Co9Al2Ga (Immm)

This crystal was derived from Cu3Al (Fm-3m) by replacing Cu by Co, then replacing 33.3% of the Al by Ga in an ordered pattern.

The DFT code relaxed the cell in PBEsol, with the DFT code's soft PAW datasets, plane waves to 420 eV, Gaussian smearing of 0.1 eV. A copy was also relaxed with the machine-learned potential SevenNet-0 and r2SCAN.

Computing times, on virtual CPUs of a shared AMD EPYC server
Method | k-points | One run
PBEsol | 8×8×8 | 89 s on 2 CPUs
r2SCAN | 8×8×8 | 2.3 min on 2 CPUs
HSE06 | 8×8×8 | 3.2 min on 16 CPUs
HSEsol | 8×8×8 | 3 min on 16 CPUs
SevenNet-0 | n/a | under 1 s on 1 CPU
PBEsol+DMFT (w2dynamics) | 10×10×10 | not given
One run is the wall time to compute the 12-atom cell from scratch, at fixed geometry with those k-points, plus any analysis of its bands, orbitals and charges, which differs between methods. DMFT's k-points and times are for primitive cells, which can have fewer atoms, and one run covers its bands and all the iterations of its loop.

Bulk Co9Al2Ga was computed with parallel spins. At its relaxed geometry under PBEsol, one antiparallel start ends about 60 meV per magnetic atom higher, and no other order was tried.

The crystal is orthorhombic (Immm). Its primitive cell in POSCAR format:
Co9Al2Ga
1.0
2.7991 -2.7991 0
0 0 -5.6157
2.7996 5.5987 -2.8079
Ga Al Co
1 2 9
Direct
0.3333 0.1667 0.6667
0.6676 0.8324 0.3351
0.9991 0.5009 0.9982
0.0031 0.9969 0.0062
0.3333 0.6667 0.6667
0.6636 0.3364 0.3271
0.167 0.5818 0.334
0.4996 0.2492 0.9993
0.8333 0.9186 0.6667
0.4996 0.7515 0.9993
0.8333 0.4147 0.6667
0.167 0.0841 0.334

Property | Method and value
Formation energy (eV/atom) | PBEsol gives −0.179, SevenNet-0 gives −0.221, r2SCAN gives −0.204
Spin moment per atom (μB) | PBEsol gives 1.00, r2SCAN gives 1.23
Volume per atom (Å³) | PBEsol gives 11.00, SevenNet-0 gives 11.33, r2SCAN gives 11.35
Bulk modulus (GPa) | PBEsol gives 206, SevenNet-0 gives 200, r2SCAN gives 185

It has no band gap in PBEsol, and the states at the Fermi level are mainly Co d. Dynamical mean-field theory (PBEsol+DMFT in w2dynamics; U = 7.3 eV and J = 0.88 eV on Co d) describes the paramagnet at 600 K. Such results depend on U and J. The paramagnet is a metal whose quasiparticles are damped, so its mass enhancement is rough. It has a mass enhancement of 4.1 and unscreened d moments of up to 1.5 μB.

At 0 K, PBEsol finds no imaginary vibration at the zone centre.